Relaxed structures: ScNiSb

In ScNiSb, every Ni atom was replaced by Pd or Pt. Each began in the structure of ScNiSb, and the atoms and the lattice relaxed within its symmetry.

ScNiSb (F-43m), relaxed in PBEsol+SOC (VASP):
{"group": "F-43m", "cell": {"a": 6.037}, "sites": [["Ni", "4d", 0.25, 0.25, 0.75], ["Sb", "4a", 0, 0, 0], ["Sc", "4b", 0, 0, 0.5]]}

ScPdSb (F-43m), relaxed in PBEsol+SOC (VASP):
{"group": "F-43m", "cell": {"a": 6.294}, "sites": [["Pd", "4d", 0.25, 0.25, 0.75], ["Sb", "4a", 0, 0, 0], ["Sc", "4b", 0, 0, 0.5]]}

ScPtSb (F-43m), relaxed in PBEsol+SOC (VASP):
{"group": "F-43m", "cell": {"a": 6.31}, "sites": [["Pt", "4d", 0.25, 0.25, 0.75], ["Sb", "4a", 0, 0, 0], ["Sc", "4b", 0, 0, 0.5]]}

ScPdSb (F-43m), held on the lattice of ScNiSb, relaxed in PBEsol (Quantum ESPRESSO):
{"group": "F-43m", "cell": {"a": 6.029}, "sites": [["Pd", "4d", 0.25, 0.25, 0.75], ["Sb", "4a", 0, 0, 0], ["Sc", "4b", 0, 0, 0.5]]}

ScPdSb (F-43m), held on the lattice of ScNiSb, relaxed in PBEsol+SOC (VASP):
{"group": "F-43m", "cell": {"a": 6.036}, "sites": [["Pd", "4d", 0.25, 0.25, 0.75], ["Sb", "4a", 0, 0, 0], ["Sc", "4b", 0, 0, 0.5]]}

ScPdSb (F-43m), held on the lattice of ScNiSb, relaxed in r2SCAN (VASP):
{"group": "F-43m", "cell": {"a": 6.084}, "sites": [["Pd", "4d", 0.25, 0.25, 0.75], ["Sb", "4a", 0, 0, 0], ["Sc", "4b", 0, 0, 0.5]]}
